Relaxed structures: WCr3O8

One point defect at a time was put into WCr3O8: O vacancy (site 1 of 3); Cr vacancy (site 1 of 2); Li interstitial. The perfect cell has 24 atoms. Its lattice was held, and the atoms relaxed.

A neutral O vacancy (site 1 of 3) in WCr3O8 (Cmmm), 24-atom cell, spin-polarized, relaxed in PBEsol (VASP):
{"group": "Imm2", "cell": {"a": 6.469, "b": 11.702, "c": 6.332}, "sites": [["Cr", "2a", 0, 0, 0.5012], ["Cr", "2b", 0, 0.5, 0.4744], ["Cr", "4d", 0, 0.1201, 0.0023], ["Cr", "4d", 0, 0.3737, 0.006], ["O", "2a", 0, 0, 0.2004], ["O", "2a", 0, 0, 0.8021], ["O", "2b", 0, 0.5, 0.1826], ["O", "4d", 0, 0.2478, 0.8054], ["O", "4d", 0, 0.2478, 0.1991], ["O", "8e", 0.1961, 0.3741, 0.5043], ["O", "8e", 0.2016, 0.1271, 0.4972], ["W", "4d", 0, 0.2484, 0.503]]}

A neutral Cr vacancy (site 1 of 2) in WCr3O8 (Cmmm), 24-atom cell, spin-polarized, relaxed in PBEsol (VASP):
23
Lattice="0 6.3318 0 -6.4689 0 0 3.2345 -3.1659 5.851" pbc="T T T"
O -3.234 1.933 0.018
O -3.234 4.398 0.018
O -4.489 0 1.449
O -1.979 0 1.449
Cr -3.234 3.166 1.449
O -5.196 3.166 1.471
O -1.273 3.166 1.471
W -3.234 0 2.775
W 0 3.166 2.913
O -3.234 1.954 2.953
O -3.234 4.378 2.953
O 0 -1.329 3.179
O 0 1.329 3.179
O -1.945 0 4.336
O 1.945 0 4.336
Cr 0 0 4.415
O -1.335 3.166 4.409
O 1.335 3.166 4.409
Cr -3.234 3.166 4.585
O -3.234 -1.82 5.645
O -3.234 1.82 5.645
Cr -3.234 0 5.753
Cr 0 3.166 5.832

A neutral Li interstitial in WCr3O8 (Cmmm), 24-atom cell, spin-polarized, relaxed in PBEsol (VASP):
{"group": "C2/m", "cell": {"a": 9.052, "b": 11.702, "c": 6.332, "beta": 134.39}, "sites": [["Cr", "4i", 0.2334, 0.5, 0.4957], ["Cr", "8j", 0.247, 0.3772, 0.9953], ["Li", "2c", 0, 0, 0.5], ["O", "4i", 0.228, 0.5, 0.1783], ["O", "4i", 0.2452, 0, 0.1895], ["O", "8j", 0.0476, 0.3701, 0.3114], ["O", "8j", 0.0543, 0.1243, 0.3201], ["O", "8j", 0.2365, 0.2501, 0.1838], ["W", "4f", 0.25, 0.25, 0.5]]}
